Relaxed structures: Sc4AlN5

One point defect at a time was put into Sc4AlN5: N vacancy (next to 1 Al and 5 Sc); N vacancy (next to 2 Al and 4 Sc); Sc vacancy (site 1 of 2). The perfect cell has 30 atoms. Its lattice was held, and the atoms relaxed.

Sc4AlN5 (C2/m), relaxed in r2SCAN (VASP):
{"group": "C2/m", "cell": {"a": 10.373, "b": 3.13, "c": 7.67, "beta": 119.21}, "sites": [["Al", "2a", 0, 0, 0], ["N", "2c", 0, 0, 0.5], ["N", "4i", 0.0937, 0.5, 0.9069], ["N", "4i", 0.1958, 0, 0.2909], ["Sc", "4i", 0.0993, 0.5, 0.3954], ["Sc", "4i", 0.2011, 0, 0.8035]]}

A neutral N vacancy (next to 1 Al and 5 Sc) in Sc4AlN5 (C2/m), 30-atom cell, relaxed in r2SCAN (VASP):
29
Lattice="-5.1865 -4.6947 -0.0111 -5.1865 4.6947 -0.0111 3.7578 0 -6.6868" pbc="T T T"
Al -6.572 0 -6.579
N -2.734 -3.14 -6.1
N -2.748 0 -6.092
N -2.734 3.14 -6.1
Sc -4.258 -1.57 -5.38
Sc 0.935 0 -5.366
Sc -4.258 1.57 -5.38
N -5.68 0 -4.774
N -0.488 -1.563 -4.739
N -0.488 1.563 -4.739
Sc -1.907 0 -4.147
Sc -1.878 -3.117 -4.028
Sc -1.878 3.117 -4.028
N -3.308 -1.566 -3.352
N -3.308 1.566 -3.352
N 1.865 0 -3.331
Sc -4.7 -3.096 -2.686
Sc -4.72 0 -2.656
Sc -4.7 3.096 -2.686
N -6.123 -1.582 -1.952
N -6.123 1.582 -1.952
Sc -2.401 -1.598 -1.288
Sc -7.56 0 -1.345
Sc -2.401 1.598 -1.288
N -3.871 -3.123 -0.639
N -3.853 0 -0.639
N -3.871 3.123 -0.639
Al -5.203 -1.582 -0.038
Al -5.203 1.582 -0.038

A neutral N vacancy (next to 1 Al and 5 Sc) in Sc4AlN5 (C2/m), 30-atom cell, relaxed in PBEsol (VASP):
29
Lattice="-5.1516 -4.6663 -0.0138 -5.1516 4.6663 -0.0138 3.7289 0 -6.6429" pbc="T T T"
Al -6.533 0 -6.554
N -2.728 -3.12 -6.06
N -2.728 3.12 -6.06
N -2.738 0 -6.049
Sc -4.227 -1.559 -5.347
Sc 0.933 0 -5.329
Sc -4.227 1.559 -5.347
N -0.484 -1.553 -4.701
N -5.64 0 -4.739
N -0.484 1.553 -4.701
Sc -1.895 0 -4.119
Sc -1.865 -3.1 -3.999
Sc -1.865 3.1 -3.999
N -3.288 -1.557 -3.332
N 1.85 0 -3.309
N -3.288 1.557 -3.332
Sc -4.67 -3.075 -2.678
Sc -4.67 3.075 -2.678
Sc -4.692 0 -2.648
N -6.087 -1.571 -1.952
N -6.087 1.571 -1.952
Sc -2.393 -1.59 -1.28
Sc -7.515 0 -1.345
Sc -2.393 1.59 -1.28
N -3.836 -3.102 -0.642
N -3.823 0 -0.639
N -3.836 3.102 -0.642
Al -5.166 -1.568 -0.038
Al -5.166 1.568 -0.038

A neutral N vacancy (next to 2 Al and 4 Sc) in Sc4AlN5 (C2/m), 30-atom cell, relaxed in r2SCAN (VASP):
29
Lattice="-5.1865 -4.6947 -0.0111 -5.1865 4.6947 -0.0111 3.7578 0 -6.6868" pbc="T T T"
Al -1.493 -1.664 -6.65
Al -1.493 1.664 -6.65
N -2.75 -3.141 -6.082
N -2.731 0 -6.088
N -2.75 3.141 -6.082
Sc -4.261 -1.565 -5.387
Sc -4.261 1.565 -5.387
Sc 0.94 0 -5.339
N -0.497 -1.558 -4.794
N -0.497 1.558 -4.794
N -5.663 0 -4.73
Sc -1.886 -3.134 -4.049
Sc -1.888 0 -4.042
Sc -1.886 3.134 -4.049
N 1.873 0 -3.366
N -3.304 -1.566 -3.339
N -3.304 1.566 -3.339
Sc -4.716 -3.128 -2.659
Sc -4.746 0 -2.704
Sc -4.716 3.128 -2.659
N -6.105 -1.56 -1.943
N -0.941 0 -1.935
N -6.105 1.56 -1.943
Sc -2.323 -1.617 -1.35
Sc -7.543 0 -1.321
Sc -2.323 1.617 -1.35
N -3.866 -3.138 -0.631
N -3.866 3.138 -0.631
Al -0.017 0 -0.031

A neutral N vacancy (next to 2 Al and 4 Sc) in Sc4AlN5 (C2/m), 30-atom cell, relaxed in PBEsol (VASP):
29
Lattice="-5.1516 -4.6663 -0.0138 -5.1516 4.6663 -0.0138 3.7289 0 -6.6429" pbc="T T T"
Al -1.482 -1.639 -6.612
Al -1.482 1.639 -6.612
N -2.743 -3.122 -6.042
N -2.722 0 -6.047
N -2.743 3.122 -6.042
Sc -4.226 -1.555 -5.355
Sc -4.226 1.555 -5.355
Sc 0.937 0 -5.297
N -0.491 -1.547 -4.753
N -0.491 1.547 -4.753
N -5.625 0 -4.7
Sc -1.873 -3.113 -4.021
Sc -1.876 0 -4.005
Sc -1.873 3.113 -4.021
N -3.285 -1.555 -3.318
N 1.857 0 -3.345
N -3.285 1.555 -3.318
Sc -4.689 -3.109 -2.652
Sc -4.72 0 -2.7
Sc -4.689 3.109 -2.652
N -6.071 -1.55 -1.945
N -0.941 0 -1.929
N -6.071 1.55 -1.945
Sc -2.312 -1.613 -1.343
Sc -7.504 0 -1.321
Sc -2.312 1.613 -1.343
N -3.83 -3.115 -0.634
N -3.83 3.115 -0.634
Al -0.017 0 -0.026

A neutral Sc vacancy (site 1 of 2) in Sc4AlN5 (C2/m), 30-atom cell, spin-polarized, relaxed in r2SCAN (VASP):
29
Lattice="-5.1865 -4.6947 -0.0111 -5.1865 4.6947 -0.0111 3.7578 0 -6.6868" pbc="T T T"
N -2.769 -3.123 -6.083
N -2.753 0 -6.064
N -2.769 3.123 -6.083
Sc -4.237 -1.55 -5.357
Sc -4.237 1.55 -5.357
Sc 0.956 0 -5.327
N -5.74 0 -4.968
N -0.455 -1.574 -4.703
N -0.455 1.574 -4.703
Sc -1.813 -3.163 -4.034
Sc -1.91 0 -4.012
Sc -1.813 3.163 -4.034
N -3.213 -1.65 -3.399
N -8.46 0 -3.355
N -3.213 1.65 -3.399
Sc -4.727 -3.074 -2.65
Sc -4.727 3.074 -2.65
N -6.18 -1.635 -1.891
N -0.945 0 -1.935
N -6.18 1.635 -1.891
Sc -7.483 0 -1.352
Sc -2.455 -1.527 -1.34
Sc -2.455 1.527 -1.34
N -3.874 -3.103 -0.653
N -3.874 3.103 -0.653
N -3.895 0 -0.509
Al -5.218 -1.545 -0.083
Al -5.218 1.545 -0.083
Al -0.021 0 -0.033

A neutral Sc vacancy (site 1 of 2) in Sc4AlN5 (C2/m), 30-atom cell, spin-polarized, relaxed in PBEsol (VASP) (doubtful):
29
Lattice="-5.1516 -4.6663 -0.0138 -5.1516 4.6663 -0.0138 3.7289 0 -6.6429" pbc="T T T"
N -2.759 -3.103 -6.044
N -2.741 0 -6.023
N -2.759 3.103 -6.044
Sc -4.206 -1.541 -5.323
Sc 0.946 0 -5.299
Sc -4.206 1.541 -5.323
N -5.7 0 -4.933
N -0.454 -1.567 -4.669
N -0.454 1.567 -4.669
Sc -1.806 -3.143 -4
Sc -1.901 0 -3.981
Sc -1.806 3.143 -4
N -3.196 -1.641 -3.385
N -3.196 1.641 -3.385
N -8.404 0 -3.334
Sc -4.7 -3.056 -2.64
Sc -4.7 3.056 -2.64
N -6.149 -1.631 -1.894
N -0.945 0 -1.935
N -6.149 1.631 -1.894
Sc -2.445 -1.516 -1.331
Sc -7.431 0 -1.349
Sc -2.445 1.516 -1.331
N -3.842 -3.088 -0.654
N -3.842 3.088 -0.654
N -3.847 0 -0.51
Al -5.174 -1.533 -0.08
Al -5.174 1.533 -0.08
Al -0.02 0 -0.036
